Relaxed structures: C3H3N3S3

Hydrostatic pressure was applied to C3H3N3S3. The atoms and the lattice relaxed at each pressure.

C3H3N3S3 (P-1), relaxed in r2SCAN+D3(BJ) (our DFT code):
{"group": "P-1", "cell": {"a": 6.903, "b": 8.803, "c": 11.323, "alpha": 78.72, "beta": 75.35, "gamma": 77.41}, "sites": [["C", "2i", 0.2411, 0.1677, 0.4453], ["C", "2i", 0.2442, 0.8071, 0.0131], ["C", "2i", 0.247, 0.4427, 0.4412], ["C", "2i", 0.2511, 0.5303, 0.0139], ["C", "2i", 0.2558, 0.2596, 0.631], ["C", "2i", 0.2609, 0.7121, 0.8227], ["H", "2i", 0.2234, 0.3426, 0.2979], ["H", "2i", 0.2319, 0.6348, 0.1639], ["H", "2i", 0.25, 0.033, 0.6128], ["H", "2i", 0.2522, 0.9404, 0.8436], ["H", "2i", 0.2718, 0.4728, 0.8441], ["H", "2i", 0.2723, 0.4948, 0.6042], ["N", "2i", 0.2254, 0.3219, 0.3902], ["N", "2i", 0.2401, 0.655, 0.0703], ["N", "2i", 0.2463, 0.1459, 0.5679], ["N", "2i", 0.2538, 0.8274, 0.8884], ["N", "2i", 0.2606, 0.4054, 0.5622], ["N", "2i", 0.2681, 0.5642, 0.8889], ["S", "2i", 0.2367, 0.9497, 0.088], ["S", "2i", 0.2451, 0.3492, 0.0889], ["S", "2i", 0.2551, 0.0238, 0.3697], ["S", "2i", 0.2567, 0.7481, 0.6738], ["S", "2i", 0.2591, 0.622, 0.3642], ["S", "2i", 0.2655, 0.224, 0.7787]]}

C3H3N3S3 (P-1), relaxed in rVV10 (our DFT code):
{"group": "P-1", "cell": {"a": 6.875, "b": 8.799, "c": 11.34, "alpha": 78.77, "beta": 75.44, "gamma": 77.54}, "sites": [["C", "2i", 0.2398, 0.166, 0.4444], ["C", "2i", 0.2447, 0.8072, 0.0129], ["C", "2i", 0.2474, 0.443, 0.4405], ["C", "2i", 0.2505, 0.5282, 0.0136], ["C", "2i", 0.2561, 0.2581, 0.6314], ["C", "2i", 0.2599, 0.7118, 0.8214], ["H", "2i", 0.2227, 0.3424, 0.2959], ["H", "2i", 0.2322, 0.6335, 0.1648], ["H", "2i", 0.2486, 0.0294, 0.6128], ["H", "2i", 0.2524, 0.9423, 0.8424], ["H", "2i", 0.2717, 0.47, 0.8426], ["H", "2i", 0.2725, 0.4957, 0.6049], ["N", "2i", 0.2249, 0.3215, 0.389], ["N", "2i", 0.2391, 0.654, 0.0706], ["N", "2i", 0.2456, 0.1436, 0.5677], ["N", "2i", 0.2531, 0.8281, 0.8875], ["N", "2i", 0.2609, 0.4053, 0.5625], ["N", "2i", 0.2676, 0.5625, 0.8877], ["S", "2i", 0.2403, 0.9507, 0.0883], ["S", "2i", 0.2451, 0.3453, 0.0889], ["S", "2i", 0.2522, 0.0213, 0.3679], ["S", "2i", 0.2547, 0.7484, 0.6714], ["S", "2i", 0.2611, 0.6239, 0.3632], ["S", "2i", 0.2678, 0.2214, 0.78]]}

C3H3N3S3 (P-1), relaxed in HSE06+D3(BJ) (our DFT code):
{"group": "P-1", "cell": {"a": 6.945, "b": 8.751, "c": 11.279, "alpha": 78.73, "beta": 75.48, "gamma": 77.6}, "sites": [["C", "2i", 0.2423, 0.1675, 0.4454], ["C", "2i", 0.2439, 0.8081, 0.0131], ["C", "2i", 0.248, 0.4427, 0.4413], ["C", "2i", 0.2507, 0.531, 0.0146], ["C", "2i", 0.2558, 0.2598, 0.631], ["C", "2i", 0.2589, 0.7124, 0.8235], ["H", "2i", 0.2268, 0.3423, 0.2973], ["H", "2i", 0.2336, 0.6357, 0.1644], ["H", "2i", 0.2499, 0.0323, 0.6131], ["H", "2i", 0.2519, 0.9416, 0.8435], ["H", "2i", 0.269, 0.4725, 0.8453], ["H", "2i", 0.2702, 0.4961, 0.6048], ["N", "2i", 0.229, 0.3215, 0.3898], ["N", "2i", 0.2405, 0.6558, 0.0708], ["N", "2i", 0.247, 0.1456, 0.568], ["N", "2i", 0.2529, 0.8282, 0.8886], ["N", "2i", 0.26, 0.406, 0.5625], ["N", "2i", 0.265, 0.5646, 0.8899], ["S", "2i", 0.2368, 0.9515, 0.0876], ["S", "2i", 0.2468, 0.3492, 0.0899], ["S", "2i", 0.2542, 0.0232, 0.3702], ["S", "2i", 0.2556, 0.748, 0.6743], ["S", "2i", 0.2584, 0.6229, 0.3646], ["S", "2i", 0.2648, 0.2242, 0.779]]}

C3H3N3S3 (P-1), relaxed in LDA (SIESTA):
{"group": "P-1", "cell": {"a": 6.688, "b": 8.576, "c": 10.94, "alpha": 93.35, "beta": 107.09, "gamma": 104.6}, "sites": [["C", "2i", 0.0786, 0.2893, 0.8159], ["C", "2i", 0.1096, 0.2586, 0.3653], ["C", "2i", 0.2636, 0.1929, 0.0108], ["C", "2i", 0.2687, 0.4775, 0.0158], ["C", "2i", 0.3136, 0.4504, 0.5622], ["C", "2i", 0.3168, 0.1682, 0.5567], ["H", "2i", 0.0924, 0.047, 0.8348], ["H", "2i", 0.1141, 0.543, 0.8394], ["H", "2i", 0.1221, 0.5078, 0.3929], ["H", "2i", 0.1335, 0.0185, 0.3838], ["H", "2i", 0.415, 0.3694, 0.1741], ["H", "2i", 0.4928, 0.3498, 0.7143], ["N", "2i", 0.1403, 0.1696, 0.8818], ["N", "2i", 0.1572, 0.4438, 0.8848], ["N", "2i", 0.1759, 0.4111, 0.4363], ["N", "2i", 0.1832, 0.1415, 0.4298], ["N", "2i", 0.3182, 0.3493, 0.0731], ["N", "2i", 0.392, 0.3285, 0.6139], ["S", "2i", 0.0575, 0.7834, 0.7882], ["S", "2i", 0.0883, 0.7518, 0.338], ["S", "2i", 0.3374, 0.6646, 0.0978], ["S", "2i", 0.3386, 0.0452, 0.0864], ["S", "2i", 0.3757, 0.6364, 0.6448], ["S", "2i", 0.3814, 0.0206, 0.6371]]}

C3H3N3S3 (P-1), at 1 GPa, relaxed in r2SCAN+D3(BJ) (our DFT code) (doubtful: two programs disagree under rVV10):
{"group": "P-1", "cell": {"a": 6.81, "b": 8.723, "c": 11.173, "alpha": 78.57, "beta": 72.31, "gamma": 74.83}, "sites": [["C", "2i", 0.241, 0.1737, 0.4484], ["C", "2i", 0.2479, 0.4503, 0.4441], ["C", "2i", 0.2503, 0.8133, 0.0158], ["C", "2i", 0.2518, 0.5353, 0.0169], ["C", "2i", 0.255, 0.2651, 0.6363], ["C", "2i", 0.2644, 0.7186, 0.823], ["H", "2i", 0.2221, 0.3512, 0.2994], ["H", "2i", 0.236, 0.64, 0.1691], ["H", "2i", 0.2503, 0.0362, 0.6175], ["H", "2i", 0.2596, 0.9487, 0.8441], ["H", "2i", 0.2709, 0.5025, 0.609], ["H", "2i", 0.2709, 0.4773, 0.8447], ["N", "2i", 0.2239, 0.33, 0.3932], ["N", "2i", 0.2461, 0.6601, 0.0737], ["N", "2i", 0.2468, 0.1508, 0.5723], ["N", "2i", 0.2591, 0.4125, 0.5668], ["N", "2i", 0.2624, 0.8341, 0.889], ["N", "2i", 0.2722, 0.5688, 0.8894], ["S", "2i", 0.2354, 0.3546, 0.0945], ["S", "2i", 0.2384, 0.9573, 0.0932], ["S", "2i", 0.2509, 0.7573, 0.6739], ["S", "2i", 0.2567, 0.0288, 0.3707], ["S", "2i", 0.2645, 0.6303, 0.3654], ["S", "2i", 0.2654, 0.2283, 0.7855]]}

C3H3N3S3 (P-1), at 1 GPa, relaxed in rVV10 (our DFT code) (doubtful: two programs disagree under rVV10):
{"group": "P-1", "cell": {"a": 6.835, "b": 8.737, "c": 11.157, "alpha": 91.94, "beta": 107.35, "gamma": 105.54}, "sites": [["C", "2i", 0.0843, 0.2797, 0.8215], ["C", "2i", 0.1086, 0.2656, 0.3642], ["C", "2i", 0.2664, 0.185, 0.015], ["C", "2i", 0.2671, 0.4644, 0.0161], ["C", "2i", 0.3077, 0.4522, 0.5572], ["C", "2i", 0.3117, 0.1741, 0.5532], ["H", "2i", 0.103, 0.0481, 0.8426], ["H", "2i", 0.1127, 0.523, 0.8431], ["H", "2i", 0.1211, 0.5052, 0.3909], ["H", "2i", 0.1336, 0.0352, 0.3832], ["H", "2i", 0.4059, 0.3592, 0.1693], ["H", "2i", 0.4794, 0.3527, 0.7029], ["N", "2i", 0.15, 0.1637, 0.8877], ["N", "2i", 0.1589, 0.4306, 0.888], ["N", "2i", 0.1738, 0.414, 0.4337], ["N", "2i", 0.1809, 0.1505, 0.4287], ["N", "2i", 0.3186, 0.3388, 0.0734], ["N", "2i", 0.3827, 0.3312, 0.6086], ["S", "2i", 0.0525, 0.772, 0.7859], ["S", "2i", 0.0814, 0.76, 0.3278], ["S", "2i", 0.3287, 0.6464, 0.094], ["S", "2i", 0.3358, 0.0405, 0.0927], ["S", "2i", 0.3695, 0.6335, 0.636], ["S", "2i", 0.3767, 0.0285, 0.6313]]}

C3H3N3S3 (P-1), at 1 GPa, relaxed in HSE06+D3(BJ) (our DFT code):
{"group": "P-1", "cell": {"a": 6.819, "b": 8.673, "c": 11.134, "alpha": 78.62, "beta": 72.57, "gamma": 75.36}, "sites": [["C", "2i", 0.2414, 0.1728, 0.4486], ["C", "2i", 0.2485, 0.4495, 0.4444], ["C", "2i", 0.249, 0.8135, 0.0161], ["C", "2i", 0.2513, 0.5351, 0.0177], ["C", "2i", 0.2555, 0.2644, 0.6362], ["C", "2i", 0.2622, 0.7182, 0.8241], ["H", "2i", 0.2243, 0.35, 0.2991], ["H", "2i", 0.2364, 0.6401, 0.1698], ["H", "2i", 0.2499, 0.0349, 0.6177], ["H", "2i", 0.2581, 0.9491, 0.8445], ["H", "2i", 0.2695, 0.4761, 0.8459], ["H", "2i", 0.27, 0.5029, 0.6094], ["N", "2i", 0.2265, 0.3288, 0.393], ["N", "2i", 0.2449, 0.6602, 0.0744], ["N", "2i", 0.247, 0.1498, 0.5725], ["N", "2i", 0.2594, 0.4121, 0.567], ["N", "2i", 0.2599, 0.8342, 0.8897], ["N", "2i", 0.2689, 0.5686, 0.8907], ["S", "2i", 0.2385, 0.3533, 0.0951], ["S", "2i", 0.2387, 0.9579, 0.093], ["S", "2i", 0.2511, 0.7561, 0.6744], ["S", "2i", 0.2549, 0.0277, 0.3714], ["S", "2i", 0.263, 0.6305, 0.3661], ["S", "2i", 0.266, 0.2276, 0.7856]]}

C3H3N3S3 (P-1), at 2 GPa, relaxed in r2SCAN+D3(BJ) (our DFT code):
{"group": "P-1", "cell": {"a": 6.969, "b": 8.693, "c": 10.401, "alpha": 90.27, "beta": 104.05, "gamma": 108.45}, "sites": [["C", "2i", 0.0927, 0.2721, 0.3409], ["C", "2i", 0.0932, 0.2718, 0.8414], ["C", "2i", 0.2853, 0.4589, 0.5367], ["C", "2i", 0.2857, 0.4585, 0.0373], ["C", "2i", 0.2896, 0.1825, 0.5335], ["C", "2i", 0.2901, 0.1821, 0.0342], ["H", "2i", 0.1129, 0.5129, 0.3656], ["H", "2i", 0.1131, 0.5126, 0.866], ["H", "2i", 0.1158, 0.0427, 0.3615], ["H", "2i", 0.1164, 0.0423, 0.8621], ["H", "2i", 0.4471, 0.36, 0.6864], ["H", "2i", 0.4476, 0.3596, 0.1872], ["N", "2i", 0.1628, 0.1582, 0.4068], ["N", "2i", 0.1634, 0.4224, 0.409], ["N", "2i", 0.1634, 0.1579, 0.9074], ["N", "2i", 0.164, 0.422, 0.9095], ["N", "2i", 0.353, 0.3384, 0.5902], ["N", "2i", 0.3535, 0.338, 0.091], ["S", "2i", 0.0723, 0.7694, 0.3083], ["S", "2i", 0.0728, 0.7689, 0.8089], ["S", "2i", 0.3427, 0.638, 0.6185], ["S", "2i", 0.3429, 0.6375, 0.1192], ["S", "2i", 0.3575, 0.0387, 0.6133], ["S", "2i", 0.3582, 0.0383, 0.1138]]}

C3H3N3S3 (P-1), at 2 GPa, relaxed in rVV10 (VASP):
{"group": "P-1", "cell": {"a": 7.067, "b": 8.709, "c": 10.261, "alpha": 89.39, "beta": 76.86, "gamma": 70.37}, "sites": [["C", "2i", 0.0896, 0.7289, 0.6598], ["C", "2i", 0.0902, 0.7289, 0.1593], ["C", "2i", 0.2833, 0.5402, 0.4628], ["C", "2i", 0.2837, 0.5404, 0.9621], ["C", "2i", 0.2909, 0.8176, 0.4666], ["C", "2i", 0.2914, 0.8179, 0.9662], ["H", "2i", 0.1104, 0.4863, 0.6351], ["H", "2i", 0.1107, 0.4864, 0.1343], ["H", "2i", 0.1161, 0.959, 0.6393], ["H", "2i", 0.1168, 0.959, 0.139], ["H", "2i", 0.4485, 0.6387, 0.3132], ["H", "2i", 0.4491, 0.639, 0.8126], ["N", "2i", 0.1605, 0.5775, 0.5915], ["N", "2i", 0.1609, 0.5776, 0.0908], ["N", "2i", 0.1613, 0.8429, 0.5936], ["N", "2i", 0.162, 0.843, 0.0933], ["N", "2i", 0.3524, 0.6608, 0.4093], ["N", "2i", 0.353, 0.6611, 0.9088], ["S", "2i", 0.077, 0.2288, 0.691], ["S", "2i", 0.0775, 0.2287, 0.1904], ["S", "2i", 0.3395, 0.3608, 0.3802], ["S", "2i", 0.3397, 0.3612, 0.8794], ["S", "2i", 0.3642, 0.9611, 0.3879], ["S", "2i", 0.3643, 0.9615, 0.8875]]}
